Relaxed structures: Al6P5N

One point defect at a time was put into Al6P5N: N-on-P antisite (site 1 of 2); Al vacancy (site 1 of 3); H interstitial. The perfect cell has 36 atoms. Its lattice was held, and the atoms relaxed.

A neutral N-on-P antisite (site 1 of 2) in Al6P5N (P31m), 36-atom cell, relaxed in PBE (Quantum ESPRESSO):
36
Lattice="-5.6251 3.2477 6.1328 -5.6251 -3.2477 -6.1328 0 -6.4953 6.1328" pbc="T T T"
Al -5.387 -5.253 -3.142
Al -7.771 -2.03 -3.142
Al -3.75 -2.456 -2.8
P -5.528 -5.327 -0.744
N -3.75 -2.283 -0.746
P -7.551 -2.09 -0.741
Al -5.371 -1.256 -0.184
Al -2.129 -1.256 -0.184
Al -5.627 -7.606 0.002
Al -7.518 -4.319 -0.042
Al -3.75 -4.064 0.221
Al -9.375 -1.033 0.454
N -3.75 -4.251 2.234
P -5.593 -1.098 2.228
P -1.907 -1.098 2.228
P -7.51 -4.327 2.332
P -5.595 -7.59 2.405
N -9.375 -1.032 2.441
Al -5.342 -5.217 2.943
Al -2.158 -5.217 2.943
Al -9.375 -5.73 2.994
Al -3.75 -2.444 3.004
Al -7.738 -2.006 2.99
Al -5.354 1.217 2.991
P -9.375 -5.518 5.381
P -5.506 -5.431 5.357
P -1.994 -5.431 5.357
P -3.75 -2.295 5.382
P -7.597 -2.08 5.388
P -5.575 1.158 5.392
Al -7.498 -4.358 6.135
Al -5.607 -1.071 6.091
Al -3.75 -4.363 6.506
P -7.53 -4.343 8.538
N -3.75 -4.338 8.467
P -5.615 -1.08 8.464

A neutral Al vacancy (site 1 of 3) in Al6P5N (P31m), 36-atom cell, relaxed in PBE (Quantum ESPRESSO):
35
Lattice="-5.6251 3.2477 6.1328 -5.6251 -3.2477 -6.1328 0 -6.4953 6.1328" pbc="T T T"
Al -7.763 -2.07 -3.197
Al -4.916 -3.726 -2.79
P -3.846 -2.361 -0.853
P -5.553 -5.319 -0.85
P -7.64 -2.142 -0.797
Al -5.631 -7.553 -0.021
Al -7.522 -4.354 -0.02
Al -1.95 -1.178 -0.022
Al -5.665 -1.138 -0.021
Al -3.851 -4.329 0.445
Al -9.409 -1.122 0.42
N -9.288 -1.194 2.23
P -5.617 -7.697 2.349
P -7.555 -4.384 2.34
P -5.655 -1.094 2.339
P -1.816 -1.115 2.349
N -3.868 -4.319 2.383
Al -7.83 -2.032 2.941
Al -9.355 -5.821 3.047
Al -5.453 -5.354 2.989
Al -3.763 -2.429 2.989
Al -5.311 1.183 3.046
Al -2.38 -5.179 3.199
P -7.725 -2.093 5.306
P -9.382 -5.542 5.413
P -5.542 -5.406 5.374
P -3.764 -2.327 5.374
P -5.568 1.067 5.412
P -1.998 -5.4 5.475
Al -7.494 -4.292 6.031
Al -5.705 -1.193 6.031
Al -3.797 -4.36 6.569
P -7.016 -3.833 8.323
P -5.863 -1.837 8.323
N -3.731 -4.399 8.503

A neutral H interstitial in Al6P5N (P31m), 36-atom cell, spin-polarized, relaxed in PBE (Quantum ESPRESSO):
37
Lattice="-5.6251 3.2477 6.1328 -5.6251 -3.2477 -6.1328 0 -6.4953 6.1328" pbc="T T T"
Al -5.351 -5.276 -3.126
Al -3.75 -2.47 -3.135
Al -7.923 -2.094 -3.088
P -5.531 -5.376 -0.742
P -3.75 -2.294 -0.747
P -7.57 -2.085 -0.714
Al -5.63 -7.6 0.001
Al -7.492 -4.32 -0.029
Al -5.598 -1.059 -0.033
Al -1.903 -1.059 -0.033
Al -3.75 -4.354 0.397
Al -9.375 -1.091 0.416
N -3.75 -4.377 2.34
P -7.49 -4.332 2.338
P -5.644 -1.139 2.323
P -1.856 -1.139 2.323
P -5.68 -7.637 2.369
N -9.375 -1.092 2.362
Al -9.375 -5.694 2.984
Al -5.365 -5.306 2.989
Al -2.135 -5.306 2.989
Al -3.75 -2.506 2.972
Al -7.775 -2.029 3.007
Al -5.202 1.154 3.045
H -3.75 0.189 3.657
P -3.75 -2.228 5.343
P -9.375 -5.533 5.384
P -5.516 -5.338 5.373
P -1.984 -5.338 5.373
P -7.594 -2.129 5.391
P -5.555 1.163 5.419
Al -7.495 -4.353 6.134
Al -5.633 -1.072 6.104
Al -3.75 -4.267 6.499
N -3.75 -4.241 8.416
P -7.445 -4.389 8.501
P -5.635 -1.085 8.471
